Relaxed structures: W5GeSi9

The amount of Ti in W5GeSi9 was varied, by putting it in place of one W atom (site 3 of 5) in cells of 30 and 15 atoms. In each cell the atoms and the lattice relaxed.

W5GeSi9 (I4mm), relaxed in PBEsol:
{"group": "I4mm", "cell": {"a": 3.213, "c": 39.272}, "sites": [["Ge", "2a", 0, 0, 0.1329], ["Si", "2a", 0, 0, 0.0656], ["Si", "2a", 0, 0, 0.2677], ["Si", "2a", 0, 0, 0.3334], ["Si", "2a", 0, 0, 0.4664], ["Si", "2a", 0, 0, 0.5323], ["Si", "2a", 0, 0, 0.6686], ["Si", "2a", 0, 0, 0.7341], ["Si", "2a", 0, 0, 0.867], ["Si", "2a", 0, 0, 0.9328], ["W", "2a", 0, 0, 0.2012], ["W", "2a", 0, 0, 0.3998], ["W", "2a", 0, 0, 0.5985], ["W", "2a", 0, 0, 0.8004], ["W", "2a", 0, 0, 0.9992]]}

W5GeSi9 (I4mm), relaxed in HSE06:
{"group": "I4mm", "cell": {"a": 3.217, "c": 39.184}, "sites": [["Ge", "2a", 0, 0, 0.1328], ["Si", "2a", 0, 0, 0.0657], ["Si", "2a", 0, 0, 0.2678], ["Si", "2a", 0, 0, 0.3333], ["Si", "2a", 0, 0, 0.4666], ["Si", "2a", 0, 0, 0.5321], ["Si", "2a", 0, 0, 0.6687], ["Si", "2a", 0, 0, 0.734], ["Si", "2a", 0, 0, 0.8672], ["Si", "2a", 0, 0, 0.9326], ["W", "2a", 0, 0, 0.2012], ["W", "2a", 0, 0, 0.3998], ["W", "2a", 0, 0, 0.5985], ["W", "2a", 0, 0, 0.8004], ["W", "2a", 0, 0, 0.9992]]}

W5GeSi9 (I4mm), relaxed in HSEsol:
{"group": "I4mm", "cell": {"a": 3.2, "c": 39.011}, "sites": [["Ge", "2a", 0, 0, 0.1328], ["Si", "2a", 0, 0, 0.0658], ["Si", "2a", 0, 0, 0.2678], ["Si", "2a", 0, 0, 0.3332], ["Si", "2a", 0, 0, 0.4666], ["Si", "2a", 0, 0, 0.5322], ["Si", "2a", 0, 0, 0.6686], ["Si", "2a", 0, 0, 0.734], ["Si", "2a", 0, 0, 0.8672], ["Si", "2a", 0, 0, 0.9326], ["W", "2a", 0, 0, 0.2011], ["W", "2a", 0, 0, 0.3998], ["W", "2a", 0, 0, 0.5986], ["W", "2a", 0, 0, 0.8004], ["W", "2a", 0, 0, 0.9993]]}

Ti substituting for W (site 3 of 5) in W5GeSi9 (I4mm), 10% Ti, relaxed in r2SCAN:
30
Lattice="-3.2208 3.2208 0 -3.2208 -3.2208 0 1.6104 1.6104 19.6947" pbc="T T T"
W -3.221 0 0.04
W 0 0 0.042
Si -1.61 -1.61 1.323
Si -1.61 1.61 1.323
Si -3.221 0 2.65
Si 0 0 2.65
W -1.61 -1.61 3.939
W -1.61 1.61 3.94
Si -3.221 0 5.228
Si 0 0 5.229
Si -1.61 -1.61 6.552
Si -1.61 1.61 6.56
W -3.221 0 7.837
W 0 0 7.837
Si -1.61 -1.61 9.136
Si -1.61 1.61 9.168
Si -3.221 0 10.473
Si 0 0 10.473
W -1.61 -1.61 11.766
Ti -1.61 1.61 11.778
Si -3.221 0 13.046
Si 0 0 13.046
Ge -1.61 1.61 14.428
Ge -1.61 -1.61 14.476
W -3.221 0 15.842
W 0 0 15.842
Si -1.61 -1.61 17.123
Si -1.61 1.61 17.112
Si -3.221 0 18.433
Si 0 0 18.433

Ti substituting for W (site 3 of 5) in W5GeSi9 (I4mm), 10% Ti, relaxed in PBEsol:
30
Lattice="-3.2104 3.2104 0 -3.2104 -3.2104 0 1.6052 1.6052 19.7181" pbc="T T T"
W -3.21 0 0.038
W 0 0 0.041
Si -1.605 -1.605 1.327
Si -1.605 1.605 1.327
Si -3.21 0 2.65
Si 0 0 2.65
W -1.605 -1.605 3.944
W -1.605 1.605 3.945
Si -3.21 0 5.24
Si 0 0 5.24
Si -1.605 -1.605 6.559
Si -1.605 1.605 6.568
W -3.21 0 7.849
W 0 0 7.849
Si -1.605 -1.605 9.153
Si -1.605 1.605 9.188
Si -3.21 0 10.489
Si 0 0 10.489
W -1.605 -1.605 11.781
Ti -1.605 1.605 11.793
Si -3.21 0 13.062
Si 0 0 13.062
Ge -1.605 1.605 14.439
Ge -1.605 -1.605 14.487
W -3.21 0 15.858
W 0 0 15.858
Si -1.605 -1.605 17.141
Si -1.605 1.605 17.13
Si -3.21 0 18.449
Si 0 0 18.449

Ti substituting for W (site 3 of 5) in W5GeSi9 (I4mm), 10% Ti, relaxed in HSE06:
30
Lattice="-3.2142 3.2142 0 -3.2143 -3.2143 0 1.6071 1.6071 19.6835" pbc="T T T"
W -3.214 0 0.039
W 0 0 0.042
Si -1.607 -1.607 1.32
Si -1.607 1.607 1.32
Si -3.214 0 2.65
Si 0 0 2.651
W -1.607 -1.607 3.937
W -1.607 1.607 3.938
Si -3.214 0 5.222
Si 0 0 5.222
Si -1.607 -1.607 6.549
Si -1.607 1.607 6.557
W -3.214 0 7.833
W 0 0 7.833
Si -1.607 -1.607 9.127
Si -1.607 1.607 9.16
Si -3.214 0 10.469
Si 0 0 10.469
W -1.607 -1.607 11.76
Ti -1.607 1.607 11.772
Si -3.214 0 13.041
Si 0 0 13.041
Ge -1.607 1.607 14.423
Ge -1.607 -1.607 14.47
W -3.214 0 15.832
W 0 0 15.832
Si -1.607 -1.607 17.11
Si -1.607 1.607 17.1
Si -3.214 0 18.424
Si 0 0 18.424

Ti substituting for W (site 3 of 5) in W5GeSi9 (I4mm), 10% Ti, relaxed in HSEsol:
30
Lattice="-3.1966 3.1966 0 -3.1968 -3.1968 0 1.5984 1.5984 19.5969" pbc="T T T"
W -3.197 0 0.037
W 0 0 0.039
Si -1.598 -1.598 1.313
Si -1.598 1.598 1.313
Si -3.197 0 2.638
Si 0 0 2.638
W -1.598 -1.598 3.919
W -1.598 1.598 3.92
Si -3.197 0 5.201
Si 0 0 5.201
Si -1.598 -1.598 6.521
Si -1.598 1.598 6.53
W -3.197 0 7.801
W 0 0 7.801
Si -1.598 -1.598 9.09
Si -1.598 1.598 9.123
Si -3.197 0 10.427
Si 0 0 10.427
W -1.598 -1.598 11.712
Ti -1.598 1.598 11.723
Si -3.197 0 12.986
Si 0 0 12.986
Ge -1.598 -1.598 14.405
Ge -1.598 1.598 14.358
W -3.197 0 15.758
W 0 0 15.758
Si -1.598 -1.598 17.032
Si -1.598 1.598 17.022
Si -3.197 0 18.34
Si 0 0 18.34

Ti substituting for W (site 3 of 5) in W5GeSi9 (I4mm), 20% Ti, relaxed in r2SCAN:
15
Lattice="0 -3.2163 0 -3.2163 0 0 1.6082 -1.6082 -19.8263" pbc="T T T"
W -1.608 -1.608 -19.774
Si 0 -3.216 -18.489
Si -1.608 -1.608 -17.165
W 0 -3.216 -15.872
Si -1.608 -1.608 -14.574
Si 0 -3.216 -13.245
W -1.608 -1.608 -11.971
Si 0 -3.216 -10.63
Si -1.608 -1.608 -9.329
Ti 0 -3.216 -7.973
Si -1.608 -1.608 -6.647
Ge 0 -3.216 -5.263
W -1.608 -1.608 -3.846
Si 0 -3.216 -2.577
Si -1.608 -1.608 -1.257

Ti substituting for W (site 3 of 5) in W5GeSi9 (I4mm), 20% Ti, relaxed in PBEsol:
15
Lattice="0 -3.2062 0 -3.2062 0 0 1.6031 -1.6031 -19.8353" pbc="T T T"
W -1.603 -1.603 -19.786
Si 0 -3.206 -18.496
Si -1.603 -1.603 -17.175
W 0 -3.206 -15.878
Si -1.603 -1.603 -14.574
Si 0 -3.206 -13.247
W -1.603 -1.603 -11.971
Si 0 -3.206 -10.624
Si -1.603 -1.603 -9.32
Ti 0 -3.206 -7.975
Si -1.603 -1.603 -6.661
Ge 0 -3.206 -5.275
W -1.603 -1.603 -3.854
Si 0 -3.206 -2.584
Si -1.603 -1.603 -1.264

Ti substituting for W (site 3 of 5) in W5GeSi9 (I4mm), 20% Ti, relaxed in HSE06:
15
Lattice="0 -3.2095 0 -3.2095 0 0 1.6047 -1.6047 -19.8158" pbc="T T T"
W -1.605 -1.605 -19.764
Si 0 -3.209 -18.482
Si -1.605 -1.605 -17.155
W 0 -3.209 -15.864
Si -1.605 -1.605 -14.568
Si 0 -3.209 -13.237
W -1.605 -1.605 -11.964
Si 0 -3.209 -10.627
Si -1.605 -1.605 -9.32
Ti 0 -3.209 -7.968
Si -1.605 -1.605 -6.643
Ge 0 -3.209 -5.256
W -1.605 -1.605 -3.844
Si 0 -3.209 -2.579
Si -1.605 -1.605 -1.255

Ti substituting for W (site 3 of 5) in W5GeSi9 (I4mm), 20% Ti, relaxed in HSEsol:
15
Lattice="0 -3.1919 0 -3.1919 0 0 1.596 -1.596 -19.7213" pbc="T T T"
W -1.596 -1.596 -19.673
Si 0 -3.192 -18.395
Si -1.596 -1.596 -17.074
W 0 -3.192 -15.788
Si -1.596 -1.596 -14.497
Si 0 -3.192 -13.171
W -1.596 -1.596 -11.904
Si 0 -3.192 -10.571
Si -1.596 -1.596 -9.268
Ti 0 -3.192 -7.927
Si -1.596 -1.596 -6.612
Ge 0 -3.192 -5.234
W -1.596 -1.596 -3.833
Si 0 -3.192 -2.571
Si -1.596 -1.596 -1.253
